Relaxed structures: V2Cu

In V2Cu, every V atom was replaced by Cr, Nb or W. Each began in the structure of V2Cu, and the atoms and the lattice relaxed within its symmetry.

V2Cu (P-3m1), relaxed in optPBE-vdW (VASP):
{"group": "P-3m1", "cell": {"a": 4.213, "c": 5.125}, "sites": [["Cu", "2d", "1/3", "2/3", 0.6554], ["V", "1a", 0, 0, 0], ["V", "1b", 0, 0, 0.5], ["V", "2d", "1/3", "2/3", 0.155]]}

Nb2Cu (P63/mmc), relaxed in r2SCAN (VASP):
{"group": "P6_3/mmc", "cell": {"a": 4.504, "c": 5.451}, "sites": [["Cu", "2d", "1/3", "2/3", 0.75], ["Nb", "2a", 0, 0, 0], ["Nb", "2c", "1/3", "2/3", 0.25]]}

Nb2Cu (P63/mmc), relaxed in PBEsol (GPAW):
{"group": "P6_3/mmc", "cell": {"a": 4.469, "c": 5.411}, "sites": [["Cu", "2d", "1/3", "2/3", 0.75], ["Nb", "2a", 0, 0, 0], ["Nb", "2c", "1/3", "2/3", 0.25]]}

Nb2Cu (P63/mmc), relaxed in optPBE-vdW (VASP):
{"group": "P6_3/mmc", "cell": {"a": 4.534, "c": 5.496}, "sites": [["Cu", "2d", "1/3", "2/3", 0.75], ["Nb", "2a", 0, 0, 0], ["Nb", "2c", "1/3", "2/3", 0.25]]}

W2Cu (P63/mmc), unstable to distortion according to a learned potential, relaxed in r2SCAN (VASP):
{"group": "P6_3/mmc", "cell": {"a": 4.357, "c": 5.275}, "sites": [["Cu", "2d", "1/3", "2/3", 0.75], ["W", "2a", 0, 0, 0], ["W", "2c", "1/3", "2/3", 0.25]]}

W2Cu (P63/mmc), unstable to distortion according to a learned potential, relaxed in PBEsol (GPAW):
{"group": "P6_3/mmc", "cell": {"a": 4.336, "c": 5.255}, "sites": [["Cu", "2d", "1/3", "2/3", 0.75], ["W", "2a", 0, 0, 0], ["W", "2c", "1/3", "2/3", 0.25]]}

W2Cu (P63/mmc), unstable to distortion according to a learned potential, relaxed in optPBE-vdW (VASP):
{"group": "P6_3/mmc", "cell": {"a": 4.393, "c": 5.324}, "sites": [["Cu", "2d", "1/3", "2/3", 0.75], ["W", "2a", 0, 0, 0], ["W", "2c", "1/3", "2/3", 0.25]]}

W2Cu (P63/mmc), held on the lattice of V2Cu, relaxed in r2SCAN (VASP):
{"group": "P6_3/mmc", "cell": {"a": 4.179, "c": 5.076}, "sites": [["Cu", "2d", "1/3", "2/3", 0.75], ["W", "2a", 0, 0, 0], ["W", "2c", "1/3", "2/3", 0.25]]}

W2Cu (started in P63/mmc), held on the lattice of V2Cu, relaxed in PBEsol (GPAW):
{"group": "P-3m1", "cell": {"a": 4.16, "c": 5.062}, "sites": [["Cu", "2d", "1/3", "2/3", 0.7499], ["W", "1a", 0, 0, 0], ["W", "1b", 0, 0, 0.5], ["W", "2d", "1/3", "2/3", 0.2499]]}

W2Cu (P63/mmc), held on the lattice of V2Cu, relaxed in optPBE-vdW (VASP):
{"group": "P6_3/mmc", "cell": {"a": 4.213, "c": 5.125}, "sites": [["Cu", "2d", "1/3", "2/3", 0.75], ["W", "2a", 0, 0, 0], ["W", "2c", "1/3", "2/3", 0.25]]}
